Relaxed structures: TaWGe2Si2

In TaWGe2Si2, every Ta atom was replaced by Nb or Mo. Each began in the structure of TaWGe2Si2, and the atoms and the lattice relaxed within its symmetry.

TaWGe2Si2 (Cmmm), relaxed in PBEsol (our DFT code):
{"group": "Cmmm", "cell": {"a": 4.649, "b": 8.124, "c": 4.638}, "sites": [["Ge", "4j", 0, 0.1668, 0.5], ["Si", "4i", 0, 0.3376, 0], ["Ta", "2a", 0, 0, 0], ["W", "2c", 0, 0.5, 0.5]]}

TaWGe2Si2 (Cmmm), relaxed in WC (GPAW):
{"group": "Cmmm", "cell": {"a": 4.664, "b": 8.145, "c": 4.653}, "sites": [["Ge", "4j", 0, 0.1667, 0.5], ["Si", "4i", 0, 0.3378, 0], ["Ta", "2a", 0, 0, 0], ["W", "2c", 0, 0.5, 0.5]]}

TaWGe2Si2 (Cmmm), relaxed in MS-PBEl (VASP):
{"group": "Cmmm", "cell": {"a": 4.655, "b": 8.143, "c": 4.649}, "sites": [["Ge", "4j", 0, 0.1665, 0.5], ["Si", "4i", 0, 0.3373, 0], ["Ta", "2a", 0, 0, 0], ["W", "2c", 0, 0.5, 0.5]]}

TaWGe2Si2 (Cmmm), relaxed in LAK (VASP):
{"group": "Cmmm", "cell": {"a": 4.7, "b": 8.159, "c": 4.689}, "sites": [["Ge", "4j", 0, 0.1671, 0.5], ["Si", "4i", 0, 0.3381, 0], ["Ta", "2a", 0, 0, 0], ["W", "2c", 0, 0.5, 0.5]]}

NbWGe2Si2 (Cmmm), relaxed in r2SCAN (our DFT code):
{"group": "Cmmm", "cell": {"a": 4.675, "b": 8.149, "c": 4.659}, "sites": [["Ge", "4j", 0, 0.1667, 0.5], ["Nb", "2a", 0, 0, 0], ["Si", "4i", 0, 0.3385, 0], ["W", "2c", 0, 0.5, 0.5]]}

NbWGe2Si2 (Cmmm), relaxed in PBEsol (our DFT code):
{"group": "Cmmm", "cell": {"a": 4.65, "b": 8.144, "c": 4.635}, "sites": [["Ge", "4j", 0, 0.1666, 0.5], ["Nb", "2a", 0, 0, 0], ["Si", "4i", 0, 0.3378, 0], ["W", "2c", 0, 0.5, 0.5]]}

NbWGe2Si2 (Cmmm), relaxed in LAK (VASP):
{"group": "Cmmm", "cell": {"a": 4.71, "b": 8.192, "c": 4.692}, "sites": [["Ge", "4j", 0, 0.1672, 0.5], ["Nb", "2a", 0, 0, 0], ["Si", "4i", 0, 0.3388, 0], ["W", "2c", 0, 0.5, 0.5]]}

MoWGe2Si2 (Cmmm), relaxed in WC (GPAW):
{"group": "Cmmm", "cell": {"a": 4.616, "b": 8.028, "c": 4.604}, "sites": [["Ge", "4j", 0, 0.1655, 0.5], ["Mo", "2a", 0, 0, 0], ["Si", "4i", 0, 0.3388, 0], ["W", "2c", 0, 0.5, 0.5]]}

MoWGe2Si2 (Cmmm), relaxed in MS-PBEl (VASP):
{"group": "Cmmm", "cell": {"a": 4.613, "b": 8.02, "c": 4.602}, "sites": [["Ge", "4j", 0, 0.1645, 0.5], ["Mo", "2a", 0, 0, 0], ["Si", "4i", 0, 0.3385, 0], ["W", "2c", 0, 0.5, 0.5]]}

MoWGe2Si2 (Cmmm), relaxed in LAK (VASP):
{"group": "Cmmm", "cell": {"a": 4.654, "b": 8.038, "c": 4.641}, "sites": [["Ge", "4j", 0, 0.1656, 0.5], ["Mo", "2a", 0, 0, 0], ["Si", "4i", 0, 0.3398, 0], ["W", "2c", 0, 0.5, 0.5]]}
